Relaxed structures from a DFT study of C on N's site in BN (P63/mmc)

They can include metastable forms and reference structures, such as a clean host or a free molecule. Learned potentials proposed many of the starting structures, and made any amorphous part.

A periodic cell (B48CN47, net moment 1 μB), relaxed in HSE06:
96
Lattice="3.7508 -6.4965 6.5286 -7.5016 0 6.5286 -5.001 -8.662 0" pbc="T T T"
B -3.75 -9.384 1.64
N -6.251 -7.941 1.64
N -3.751 -7.941 1.64
B -5 -7.218 1.642
B -2.5 -7.218 1.638
N -5.001 -5.775 1.637
N -2.501 -5.775 1.636
B -3.751 -5.053 1.637
B -1.25 -5.053 1.633
N -3.751 -3.609 1.632
N -1.25 -3.61 1.634
B -2.5 -2.887 1.635
B 0 -2.887 1.636
N -2.501 -1.444 1.635
N 0 -1.444 1.639
B -1.25 -0.722 1.641
B -3.745 -12.271 4.894
N -4.997 -11.551 4.894
N -2.49 -11.558 4.895
B -7.511 -10.113 4.893
B -4.998 -10.109 4.893
B -2.482 -10.12 4.894
N -8.758 -9.383 4.894
N -6.266 -9.403 4.892
N -3.728 -9.408 4.893
N -1.236 -9.388 4.894
B -6.309 -7.969 4.891
B -3.688 -7.973 4.892
B -8.774 -7.94 4.894
B -1.226 -7.944 4.894
N -7.533 -7.219 4.893
C -4.998 -7.217 4.89
N -2.465 -7.222 4.893
N 0.016 -7.219 4.894
B -7.506 -5.77 4.893
B -2.494 -5.772 4.894
B 0.004 -5.776 4.894
B -5.002 -5.706 4.891
N -6.264 -5.021 4.893
N -3.739 -5.026 4.893
N -1.245 -5.05 4.894
N 1.249 -5.05 4.895
B -6.259 -3.587 4.894
B -3.748 -3.593 4.894
B -1.25 -3.606 4.894
N -5.003 -2.876 4.894
N -2.501 -2.885 4.894
B -5.006 -1.437 4.894
B -3.75 -13.715 8.167
N -6.251 -12.271 8.158
N -3.751 -12.272 8.164
B -7.501 -11.55 8.157
B -5 -11.55 8.159
B -2.5 -11.549 8.165
N -10.002 -10.106 8.163
N -7.502 -10.106 8.158
N -5.002 -10.106 8.155
N -2.501 -10.106 8.159
B -8.751 -9.384 8.16
B -6.251 -9.384 8.153
B -3.751 -9.384 8.153
B -1.25 -9.384 8.159
N -8.752 -7.94 8.161
N -6.252 -7.94 8.153
N -3.751 -7.941 8.151
N -1.25 -7.94 8.157
B -7.501 -7.219 8.155
B -5.001 -7.218 8.15
B -2.5 -7.219 8.152
B 0 -7.218 8.161
N -7.502 -5.775 8.157
N -5.001 -5.775 8.154
N -2.501 -5.775 8.153
N 0 -5.775 8.161
B -6.251 -5.053 8.155
B -3.75 -5.053 8.153
B -1.25 -5.053 8.157
N -6.251 -3.61 8.161
N -3.751 -3.609 8.158
B -5.001 -2.887 8.16
B -7.509 -14.436 11.424
N -8.754 -13.716 11.425
N -6.265 -13.713 11.424
B -8.746 -12.276 11.424
B -6.251 -12.271 11.424
N -7.498 -11.551 11.424
N -5.003 -11.544 11.423
B -7.493 -10.109 11.423
B -4.999 -10.1 11.423
N -6.247 -9.382 11.423
N -3.755 -9.369 11.423
B -6.241 -7.939 11.423
B -3.754 -7.93 11.424
N -4.999 -7.21 11.423
N -2.504 -7.214 11.424
B -5.004 -5.769 11.424

A periodic cell (B48CN47, charge -1), relaxed in HSE06:
96
Lattice="3.7508 -6.4965 6.5286 -7.5016 0 6.5286 -5.001 -8.662 0" pbc="T T T"
B -3.751 -9.382 1.636
N -6.252 -7.941 1.63
N -3.75 -7.941 1.63
B -2.501 -7.22 1.637
N -5.001 -5.774 1.631
N -2.5 -5.775 1.635
B -3.752 -5.054 1.638
B -1.25 -5.054 1.633
N -3.751 -3.609 1.633
N -1.25 -3.61 1.633
B -2.5 -2.888 1.635
B 0 -2.887 1.634
N -2.501 -1.444 1.632
N 0 -1.444 1.634
B -1.25 -0.72 1.637
B -5.001 -7.218 1.662
B -3.749 -12.27 4.894
N -4.996 -11.553 4.893
N -2.493 -11.559 4.893
B -7.501 -10.109 4.892
B -4.998 -10.101 4.891
B -2.494 -10.115 4.893
N -8.757 -9.383 4.894
N -6.263 -9.405 4.889
N -3.73 -9.408 4.89
N -1.24 -9.387 4.895
B -8.761 -7.936 4.893
B -6.266 -7.947 4.885
B -3.731 -7.948 4.89
B -1.236 -7.937 4.894
N -7.532 -7.216 4.889
C -4.999 -7.217 4.886
N -2.465 -7.219 4.893
N 0.016 -7.214 4.896
B -7.499 -5.773 4.89
B -5.001 -5.755 4.889
B -2.501 -5.776 4.894
B 0.002 -5.771 4.895
N 1.254 -5.052 4.894
N -6.266 -5.023 4.889
N -3.735 -5.027 4.892
N -1.243 -5.05 4.896
B -6.258 -3.599 4.893
B -3.745 -3.604 4.894
B -1.247 -3.607 4.894
N -5.002 -2.878 4.894
N -2.498 -2.886 4.894
B -5.001 -1.441 4.896
B -5.001 -7.218 8.133
B -3.749 -13.715 8.166
N -6.251 -12.272 8.159
N -3.751 -12.271 8.162
B -7.501 -11.549 8.157
B -4.999 -11.549 8.16
B -2.498 -11.55 8.166
N -10.002 -10.106 8.16
N -7.502 -10.106 8.159
N -5.001 -10.106 8.159
N -2.5 -10.106 8.162
B -8.751 -9.384 8.16
B -6.25 -9.382 8.156
B -3.75 -9.382 8.158
B -1.25 -9.384 8.162
N -8.752 -7.941 8.161
N -6.252 -7.941 8.163
N -3.75 -7.941 8.164
N -1.251 -7.94 8.161
B -7.5 -7.22 8.157
B -2.502 -7.219 8.156
B 0 -7.219 8.162
N -7.501 -5.775 8.159
N -5.001 -5.774 8.161
N -2.501 -5.775 8.158
N 0 -5.775 8.16
B -6.25 -5.054 8.155
B -3.752 -5.054 8.153
B -1.25 -5.053 8.158
N -6.251 -3.609 8.16
N -3.751 -3.609 8.159
B -5.001 -2.887 8.158
B -7.506 -14.434 11.426
N -8.754 -13.715 11.423
N -6.263 -13.712 11.424
B -8.749 -12.273 11.424
B -6.252 -12.269 11.423
N -7.501 -11.548 11.424
N -5.007 -11.543 11.421
B -7.499 -10.104 11.424
B -5.002 -10.103 11.423
N -6.249 -9.379 11.425
N -3.758 -9.371 11.424
B -6.245 -7.937 11.424
B -3.75 -7.934 11.425
N -4.997 -7.214 11.426
N -2.502 -7.213 11.426
B -5.002 -5.772 11.424

A periodic cell (B48CN47, charge +1), relaxed in DD-RSH-CAM:
96
Lattice="3.7508 -6.4965 6.5286 -7.5016 0 6.5286 -5.001 -8.662 0" pbc="T T T"
B -2.499 -7.218 1.644
N -2.501 -5.775 1.641
B -3.75 -5.052 1.639
B -1.251 -5.052 1.631
N -3.751 -3.61 1.632
N -1.25 -3.609 1.636
B -2.5 -2.887 1.635
B 0.001 -2.888 1.64
N -2.5 -1.444 1.642
B -3.749 -9.386 1.651
N -6.251 -7.94 1.666
N -3.751 -7.94 1.662
B -5 -7.218 1.656
N -5.001 -5.775 1.653
N 0 -1.444 1.654
B -1.251 -0.724 1.653
B -3.742 -12.273 4.895
N -2.488 -11.559 4.897
N -4.999 -11.546 4.894
B -7.52 -10.117 4.893
B -4.998 -10.114 4.893
B -2.472 -10.128 4.895
N -8.759 -9.381 4.894
N -6.271 -9.399 4.892
N -3.724 -9.405 4.892
N -1.235 -9.39 4.894
B -6.341 -7.986 4.889
B -3.657 -7.991 4.89
B -8.785 -7.942 4.894
B -1.213 -7.949 4.893
N -7.533 -7.223 4.893
C -5 -7.217 4.888
N -2.465 -7.227 4.892
N 0.019 -7.22 4.892
B -7.512 -5.766 4.894
B -2.491 -5.77 4.892
B 0.007 -5.778 4.894
B -5.003 -5.67 4.89
N -1.251 -5.052 4.893
N -6.26 -5.019 4.892
N -3.745 -5.023 4.892
N 1.248 -5.049 4.895
B -6.263 -3.575 4.893
B -3.749 -3.582 4.893
B -1.253 -3.605 4.894
N -5.004 -2.875 4.892
N -2.503 -2.883 4.893
B -5.01 -1.434 4.894
N -5.001 -10.106 8.145
B -6.252 -9.385 8.145
B -3.75 -9.385 8.144
N -6.252 -7.94 8.131
N -3.751 -7.94 8.128
B -7.503 -7.218 8.148
B -5.001 -7.218 8.137
B -2.498 -7.218 8.143
N -7.502 -5.775 8.149
N -5.001 -5.775 8.137
N -2.501 -5.775 8.144
B -3.749 -5.052 8.148
B -3.752 -13.714 8.177
N -6.251 -12.271 8.156
N -3.751 -12.271 8.172
B -5.002 -11.55 8.158
B -7.502 -11.55 8.156
B -2.501 -11.549 8.168
N -10.002 -10.106 8.169
N -7.502 -10.106 8.154
N -2.501 -10.106 8.155
B -8.752 -9.385 8.162
B -1.25 -9.384 8.155
N -8.752 -7.94 8.162
N -1.25 -7.941 8.151
B 0.001 -7.219 8.162
N 0 -5.775 8.166
B -6.251 -5.051 8.151
B -1.25 -5.053 8.157
N -6.252 -3.61 8.162
N -3.751 -3.61 8.155
B -5 -2.888 8.163
B -7.512 -14.436 11.426
N -8.754 -13.716 11.43
N -6.267 -13.714 11.426
B -8.744 -12.279 11.428
B -6.253 -12.273 11.426
N -7.495 -11.552 11.427
N -4.998 -11.546 11.424
B -7.487 -10.112 11.424
B -4.997 -10.097 11.423
N -6.244 -9.383 11.421
N -3.754 -9.367 11.421
B -6.237 -7.94 11.421
B -3.754 -7.927 11.421
N -4.998 -7.21 11.419
N -2.503 -7.214 11.423
B -5.003 -5.77 11.425

A periodic cell (B48CN47, net moment 1 μB), relaxed in DD-RSH-CAM:
96
Lattice="3.7508 -6.4965 6.5286 -7.5016 0 6.5286 -5.001 -8.662 0" pbc="T T T"
B -3.75 -9.384 1.639
N -6.251 -7.941 1.64
N -3.751 -7.94 1.639
B -5 -7.218 1.638
B -2.5 -7.218 1.637
N -5.001 -5.775 1.637
N -2.501 -5.775 1.636
B -3.751 -5.052 1.637
B -1.25 -5.053 1.633
N -3.751 -3.609 1.632
N -1.25 -3.61 1.634
B -2.5 -2.887 1.635
B 0 -2.887 1.636
N -2.501 -1.444 1.634
N 0 -1.444 1.639
B -1.25 -0.723 1.64
B -3.744 -12.271 4.894
N -4.996 -11.552 4.894
N -2.489 -11.558 4.894
B -7.512 -10.113 4.893
B -4.998 -10.11 4.893
B -2.481 -10.121 4.894
N -8.759 -9.383 4.894
N -6.266 -9.405 4.892
N -3.727 -9.41 4.893
N -1.235 -9.389 4.894
B -6.315 -7.973 4.891
B -3.682 -7.977 4.892
B -8.775 -7.94 4.894
B -1.224 -7.944 4.894
N -7.535 -7.219 4.892
C -4.998 -7.216 4.89
N -2.463 -7.221 4.893
N 0.017 -7.219 4.894
B -7.508 -5.769 4.893
B -2.493 -5.771 4.893
B 0.004 -5.776 4.894
B -5.002 -5.698 4.892
N -6.266 -5.019 4.893
N -3.737 -5.024 4.893
N -1.244 -5.05 4.894
N 1.249 -5.05 4.895
B -6.26 -3.586 4.894
B -3.748 -3.592 4.894
B -1.25 -3.606 4.894
N -5.003 -2.875 4.894
N -2.5 -2.885 4.894
B -5.006 -1.437 4.894
B -3.75 -13.715 8.166
N -6.251 -12.271 8.158
N -3.751 -12.272 8.164
B -7.501 -11.55 8.157
B -5.001 -11.55 8.159
B -2.501 -11.549 8.165
N -10.002 -10.106 8.163
N -7.502 -10.106 8.158
N -5.002 -10.106 8.156
N -2.501 -10.106 8.159
B -8.751 -9.384 8.16
B -6.251 -9.384 8.154
B -3.751 -9.384 8.154
B -1.25 -9.384 8.159
N -8.752 -7.94 8.161
N -6.251 -7.94 8.153
N -3.751 -7.941 8.152
N -1.25 -7.94 8.157
B -7.501 -7.219 8.156
B -5.001 -7.219 8.154
B -2.5 -7.219 8.153
B 0 -7.218 8.161
N -7.502 -5.775 8.157
N -5.001 -5.775 8.154
N -2.501 -5.775 8.154
N 0 -5.775 8.161
B -6.251 -5.053 8.156
B -3.75 -5.053 8.153
B -1.25 -5.053 8.157
N -6.251 -3.61 8.161
N -3.751 -3.609 8.158
B -5.001 -2.887 8.16
B -7.509 -14.436 11.424
N -8.754 -13.716 11.424
N -6.266 -13.713 11.423
B -8.746 -12.277 11.423
B -6.252 -12.271 11.423
N -7.498 -11.551 11.423
N -5.004 -11.543 11.423
B -7.493 -10.109 11.423
B -4.999 -10.099 11.423
N -6.247 -9.382 11.423
N -3.756 -9.368 11.423
B -6.24 -7.939 11.423
B -3.754 -7.93 11.424
N -4.999 -7.21 11.424
N -2.504 -7.214 11.423
B -5.004 -5.769 11.424

A periodic cell (B48CN47, charge -1), relaxed in DD-RSH-CAM:
96
Lattice="3.7508 -6.4965 6.5286 -7.5016 0 6.5286 -5.001 -8.662 0" pbc="T T T"
B -3.751 -9.382 1.636
N -6.252 -7.941 1.63
N -3.75 -7.941 1.63
B -2.501 -7.22 1.637
N -5.001 -5.774 1.631
N -2.5 -5.775 1.635
B -3.752 -5.054 1.638
B -1.25 -5.054 1.633
N -3.751 -3.609 1.633
N -1.25 -3.61 1.633
B -2.5 -2.888 1.635
B 0 -2.887 1.634
N -2.501 -1.444 1.632
N 0 -1.444 1.634
B -1.25 -0.72 1.637
B -5.001 -7.218 1.662
B -3.749 -12.27 4.894
N -4.996 -11.553 4.893
N -2.493 -11.559 4.893
B -7.501 -10.109 4.892
B -4.998 -10.101 4.891
B -2.494 -10.115 4.893
N -8.757 -9.383 4.894
N -6.263 -9.405 4.889
N -3.73 -9.408 4.89
N -1.24 -9.387 4.895
B -8.761 -7.936 4.893
B -6.266 -7.947 4.885
B -3.731 -7.948 4.89
B -1.236 -7.937 4.894
N -7.532 -7.216 4.889
C -4.999 -7.217 4.886
N -2.465 -7.219 4.893
N 0.016 -7.214 4.896
B -7.499 -5.773 4.89
B -5.001 -5.755 4.889
B -2.501 -5.776 4.894
B 0.002 -5.771 4.895
N 1.254 -5.052 4.894
N -6.266 -5.023 4.889
N -3.735 -5.027 4.892
N -1.243 -5.05 4.896
B -6.258 -3.599 4.893
B -3.745 -3.604 4.894
B -1.247 -3.607 4.894
N -5.002 -2.878 4.894
N -2.498 -2.886 4.894
B -5.001 -1.441 4.896
B -5.001 -7.218 8.133
B -3.749 -13.715 8.166
N -6.251 -12.272 8.159
N -3.751 -12.271 8.162
B -7.501 -11.549 8.157
B -4.999 -11.549 8.16
B -2.498 -11.55 8.166
N -10.002 -10.106 8.16
N -7.502 -10.106 8.159
N -5.001 -10.106 8.159
N -2.5 -10.106 8.162
B -8.751 -9.384 8.16
B -6.25 -9.382 8.156
B -3.75 -9.382 8.158
B -1.25 -9.384 8.162
N -8.752 -7.941 8.161
N -6.252 -7.941 8.163
N -3.75 -7.941 8.164
N -1.251 -7.94 8.161
B -7.5 -7.22 8.157
B -2.502 -7.219 8.156
B 0 -7.219 8.162
N -7.501 -5.775 8.159
N -5.001 -5.774 8.161
N -2.501 -5.775 8.158
N 0 -5.775 8.16
B -6.25 -5.054 8.155
B -3.752 -5.054 8.153
B -1.25 -5.053 8.158
N -6.251 -3.609 8.16
N -3.751 -3.609 8.159
B -5.001 -2.887 8.158
B -7.506 -14.434 11.426
N -8.754 -13.715 11.423
N -6.263 -13.712 11.424
B -8.749 -12.273 11.424
B -6.252 -12.269 11.423
N -7.501 -11.548 11.424
N -5.007 -11.543 11.421
B -7.499 -10.104 11.424
B -5.002 -10.103 11.423
N -6.249 -9.379 11.425
N -3.758 -9.371 11.424
B -6.245 -7.937 11.424
B -3.75 -7.934 11.425
N -4.997 -7.214 11.426
N -2.502 -7.213 11.426
B -5.002 -5.772 11.424
